MgCu2In (P4/mmm)

This crystal was derived from MgNi2In (P4/mmm) by replacing Ni by Cu.

We optimised the atoms and lattice with plane-wave r2SCAN, keeping the symmetry. For comparison we relaxed it with the hybrid HSE06.

Computing times, on virtual CPUs of a shared AMD EPYC server
Method | k-points | One run
r2SCAN | 8×8×11 | 33 s on 1 CPU
r2SCAN+SOC | 8×8×11 | 54 s on 1 CPU
HSE06 | 7×7×9 | 53 s on 2 CPUs
One run is the wall time to compute the 4-atom cell from scratch, at fixed geometry with those k-points, plus any analysis of its bands, orbitals and charges, which differs between methods.

A machine-learned potential finds that this structure, once disturbed, distorts and gains at least 6 meV per atom. The plasma energy is the unscreened one, from the bands' slopes on the Fermi surface, which was sampled on a fine grid of its own, and not on the k-mesh. It is not the plasmon's energy, which is shifted by transitions between bands. Among metals that have been measured, Drude fits to optical data mostly come within 10% of such values for simple and noble metals. They are up to about 40% lower for transition metals and their compounds, and lower still for strongly correlated ones. The mean over directions is a root mean square. The product ρλ of resistivity and mean free path follows from the Fermi surface alone, which was sampled on a fine grid of its own, and not on the k-mesh. It assumes one mean free path λ for all electrons, and gives neither ρ nor λ by itself. The smaller it is, the less resistivity a thin film's or wire's surfaces add. As a guide to real films it is rough: among metals that have been measured, fits to resistivity against thickness match it for some, and are larger for most, at times tenfold. The mean over directions is a harmonic one. HSE06 tends to make a metal's bands too wide and its moments too large, so a GGA is often nearer to measurement.

Tetragonal, P4/mmm (No. 123), with a = 4.359 Å, c = 3.318 Å
Mg 1a (0, 0, 0)
Cu 2e (0, 1/2, 1/2)
In 1c (1/2, 1/2, 0)

Formation energy (eV/atom): r2SCAN gives −0.045, HSE06 gives −0.091
Volume per atom (Å³): r2SCAN gives 15.76, HSE06 gives 16.20
Drude plasma energy (mean over directions), in eV: r2SCAN gives 7.87
Resistivity times mean free path, ρλ (mean over directions), in 10⁻¹⁶ Ω m²: r2SCAN gives 10.2

It has no band gap in r2SCAN. It has none in HSE06 either.

At 0 K, PBEsol in a DFT program finds no imaginary vibration at the zone centre, though the machine-learned potential PET-OMat-S finds it unstable, with imaginary vibration in a supercell of 64 atoms (down to 53i cm⁻¹).